Relaxed structures: Co3Pt13

One point defect at a time was put into Co3Pt13: Co vacancy (next to 2 Co and 10 Pt); Pt-on-Co antisite (next to 2 Co and 10 Pt); Pt vacancy (site 2 of 7). The perfect cell has 32 atoms. Its lattice was held, and the atoms relaxed.

Co3Pt13 (Amm2), spin-polarized, relaxed in r2SCAN:
{"group": "Amm2", "cell": {"a": 5.457, "b": 9.141, "c": 9.468}, "sites": [["Co", "2a", 0, 0, 0.9991], ["Co", "4c", 0.237, 0, 0.7603], ["Pt", "2a", 0, 0, 0.5164], ["Pt", "2b", 0.5, 0, 0.5163], ["Pt", "2b", 0.5, 0, 0.9928], ["Pt", "4c", 0.2494, 0, 0.2536], ["Pt", "4d", 0, 0.2487, 0.6709], ["Pt", "4e", 0.5, 0.2438, 0.6743], ["Pt", "8f", 0.2476, 0.241, 0.922]]}

Co3Pt13 (Amm2), spin-polarized, relaxed in PBEsol:
{"group": "Amm2", "cell": {"a": 5.427, "b": 9.039, "c": 9.406}, "sites": [["Co", "2a", 0, 0, 0.9996], ["Co", "4c", 0.2344, 0, 0.7607], ["Pt", "2a", 0, 0, 0.5121], ["Pt", "2b", 0.5, 0, 0.5126], ["Pt", "2b", 0.5, 0, 0.9952], ["Pt", "4c", 0.2492, 0, 0.2509], ["Pt", "4d", 0, 0.2456, 0.6728], ["Pt", "4e", 0.5, 0.2405, 0.6754], ["Pt", "8f", 0.2479, 0.2417, 0.9228]]}

A neutral Co vacancy (next to 2 Co and 10 Pt) in Co3Pt13 (Amm2), 32-atom cell, spin-polarized, relaxed in r2SCAN:
{"group": "Imm2", "cell": {"a": 9.141, "b": 10.914, "c": 9.468}, "sites": [["Co", "2b", 0, 0.5, 0.0054], ["Co", "4d", 0, 0.1293, 0.2416], ["Co", "4d", 0, 0.3756, 0.2436], ["Pt", "2a", 0, 0, 0.4893], ["Pt", "2b", 0, 0.5, 0.4914], ["Pt", "4c", 0.2409, 0, 0.3245], ["Pt", "4c", 0.245, 0.5, 0.3284], ["Pt", "4d", 0, 0.1236, 0.7481], ["Pt", "4d", 0, 0.2479, 0.0012], ["Pt", "4d", 0, 0.2495, 0.485], ["Pt", "4d", 0, 0.3752, 0.7488], ["Pt", "8e", 0.2386, 0.123, 0.0763], ["Pt", "8e", 0.2405, 0.3759, 0.0764], ["Pt", "8e", 0.2442, 0.2508, 0.3248]]}

A neutral Co vacancy (next to 2 Co and 10 Pt) in Co3Pt13 (Amm2), 32-atom cell, spin-polarized, relaxed in PBEsol:
{"group": "Imm2", "cell": {"a": 9.039, "b": 10.854, "c": 9.406}, "sites": [["Co", "2b", 0, 0.5, 0.0028], ["Co", "4d", 0, 0.1229, 0.243], ["Co", "4d", 0, 0.3814, 0.2408], ["Pt", "2a", 0, 0, 0.49], ["Pt", "2b", 0, 0.5, 0.4888], ["Pt", "4c", 0.2437, 0, 0.3254], ["Pt", "4c", 0.246, 0.5, 0.3275], ["Pt", "4d", 0, 0.1238, 0.7503], ["Pt", "4d", 0, 0.2501, 0.0037], ["Pt", "4d", 0, 0.2501, 0.4854], ["Pt", "4d", 0, 0.3751, 0.7476], ["Pt", "8e", 0.238, 0.1229, 0.0762], ["Pt", "8e", 0.2421, 0.3756, 0.0767], ["Pt", "8e", 0.243, 0.2506, 0.3245]]}

A neutral Pt-on-Co antisite (next to 2 Co and 10 Pt) in Co3Pt13 (Amm2), 32-atom cell, spin-polarized, relaxed in r2SCAN:
{"group": "Imm2", "cell": {"a": 9.141, "b": 10.914, "c": 9.468}, "sites": [["Co", "2b", 0, 0.5, 0.0015], ["Co", "4d", 0, 0.1275, 0.2426], ["Co", "4d", 0, 0.3792, 0.2421], ["Pt", "2a", 0, 0, 0.005], ["Pt", "2a", 0, 0, 0.4852], ["Pt", "2b", 0, 0.5, 0.4881], ["Pt", "4c", 0.2419, 0.5, 0.3263], ["Pt", "4c", 0.2443, 0, 0.3261], ["Pt", "4d", 0, 0.1252, 0.744], ["Pt", "4d", 0, 0.2498, 0.4871], ["Pt", "4d", 0, 0.2539, 0.0046], ["Pt", "4d", 0, 0.3759, 0.7491], ["Pt", "8e", 0.2415, 0.3767, 0.0766], ["Pt", "8e", 0.2418, 0.2505, 0.3251], ["Pt", "8e", 0.2472, 0.1257, 0.0772]]}

A neutral Pt-on-Co antisite (next to 2 Co and 10 Pt) in Co3Pt13 (Amm2), 32-atom cell, spin-polarized, relaxed in PBEsol:
{"group": "Imm2", "cell": {"a": 9.039, "b": 10.854, "c": 9.406}, "sites": [["Co", "2b", 0, 0.5, 0.0023], ["Co", "4d", 0, 0.1227, 0.243], ["Co", "4d", 0, 0.3817, 0.2398], ["Pt", "2a", 0, 0, 0.0039], ["Pt", "2a", 0, 0, 0.4865], ["Pt", "2b", 0, 0.5, 0.4878], ["Pt", "4c", 0.2423, 0.5, 0.3258], ["Pt", "4c", 0.2453, 0, 0.3264], ["Pt", "4d", 0, 0.1257, 0.7449], ["Pt", "4d", 0, 0.2497, 0.4865], ["Pt", "4d", 0, 0.2536, 0.0051], ["Pt", "4d", 0, 0.3761, 0.7499], ["Pt", "8e", 0.2411, 0.2506, 0.3248], ["Pt", "8e", 0.2421, 0.3767, 0.0766], ["Pt", "8e", 0.2475, 0.1258, 0.0776]]}

A neutral Pt vacancy (site 2 of 7) in Co3Pt13 (Amm2), 32-atom cell, spin-polarized, relaxed in r2SCAN:
{"group": "Imm2", "cell": {"a": 9.141, "b": 10.914, "c": 9.468}, "sites": [["Co", "4d", 0, 0.1307, 0.2432], ["Co", "4d", 0, 0.2514, 0.9976], ["Co", "4d", 0, 0.3712, 0.2415], ["Pt", "2a", 0, 0, 0.0077], ["Pt", "2a", 0, 0, 0.4862], ["Pt", "2b", 0, 0.5, 0.485], ["Pt", "4c", 0.2418, 0.5, 0.3234], ["Pt", "4c", 0.2493, 0.5, 0.8283], ["Pt", "4d", 0, 0.1253, 0.745], ["Pt", "4d", 0, 0.2491, 0.485], ["Pt", "4d", 0, 0.3761, 0.7506], ["Pt", "8e", 0.2263, 0.3764, 0.0758], ["Pt", "8e", 0.2418, 0.1269, 0.0779], ["Pt", "8e", 0.2495, 0.2497, 0.3279]]}

A neutral Pt vacancy (site 2 of 7) in Co3Pt13 (Amm2), 32-atom cell, spin-polarized, relaxed in PBEsol:
{"group": "Imm2", "cell": {"a": 9.039, "b": 10.854, "c": 9.406}, "sites": [["Co", "4d", 0, 0.1325, 0.2415], ["Co", "4d", 0, 0.253, 0.9975], ["Co", "4d", 0, 0.3682, 0.2415], ["Pt", "2a", 0, 0, 0.4901], ["Pt", "2b", 0, 0.5, 0.0054], ["Pt", "2b", 0, 0.5, 0.4888], ["Pt", "4c", 0.239, 0, 0.3222], ["Pt", "4c", 0.2454, 0.5, 0.3262], ["Pt", "4d", 0, 0.1238, 0.7571], ["Pt", "4d", 0, 0.2509, 0.4883], ["Pt", "4d", 0, 0.3742, 0.7459], ["Pt", "8e", 0.2266, 0.123, 0.0742], ["Pt", "8e", 0.243, 0.3728, 0.0771], ["Pt", "8e", 0.2469, 0.2498, 0.3262]]}
